Relaxed structures: MnFe6Ga

In MnFe6Ga, one Fe atom in 18 (site 2 of 2) was replaced by Al or Au. All runs used one cell of 24 atoms, in which the atoms and the lattice relaxed.

Al substituting for Fe (site 2 of 2) in MnFe6Ga (P-6m2), 1 in 18, spin-polarized, relaxed in PBEsol (doubtful):
24
Lattice="-2.5131 -4.3529 -4.0241 -2.492 4.3385 -4.0218 5.0033 0.0111 -4.0218" pbc="T T T"
Fe -2.512 0.04 -8.071
Mn 0.03 -0.019 -8.135
Fe 1.189 -2.209 -8.043
Fe 2.492 0.048 -8.019
Fe 1.291 2.141 -8.047
Fe -1.235 -3.59 -6.029
Fe 1.222 -3.59 -6.037
Ga -2.552 -1.493 -6.024
Fe -0.006 -1.514 -6.038
Ga 2.501 -1.446 -6.034
Fe -3.74 0.727 -6.046
Al -1.246 0.717 -6.034
Fe 3.718 0.734 -6.031
Fe 1.307 0.759 -6.03
Fe -2.502 2.872 -6.022
Fe 2.49 2.861 -6.038
Ga 0.015 2.953 -6.044
Fe -1.21 -2.191 -4.021
Fe 1.202 -2.185 -4.049
Fe 2.506 0.072 -4.024
Fe -1.293 2.152 -3.996
Fe 1.284 2.158 -4.022
Mn -2.489 4.337 -4.022
Mn 0.029 -0.02 -3.933

Au substituting for Fe (site 2 of 2) in MnFe6Ga (P-6m2), 1 in 18, spin-polarized, relaxed in PBEsol (doubtful):
24
Lattice="-2.5244 -4.3723 -4.0667 -2.5409 4.3826 -4.0675 5.0658 -0.0092 -4.0675" pbc="T T T"
Fe 1.245 0.749 -10.181
Fe -2.569 0.048 -8.192
Mn 0.019 -0.019 -8.239
Fe 1.215 -2.224 -8.137
Fe 2.505 0.041 -8.077
Fe 1.31 2.163 -8.134
Fe -1.225 -3.61 -6.099
Fe 1.242 -3.617 -6.127
Fe 0.024 -1.564 -6.112
Ga -2.563 -1.499 -6.084
Ga 2.548 -1.47 -6.101
Au -1.228 0.71 -6.101
Fe 3.754 0.734 -6.075
Fe 1.367 0.762 -6.09
Fe 2.515 2.867 -6.102
Ga 0.017 2.97 -6.117
Fe -1.218 -2.214 -4.068
Fe 1.217 -2.189 -4.124
Mn 5.047 0.002 -4.067
Fe 2.535 0.061 -4.065
Fe 1.313 2.157 -4.067
Mn 0.027 -0.006 -3.962
Fe -1.326 2.201 -4.01
Fe -0.026 -1.452 -2.02
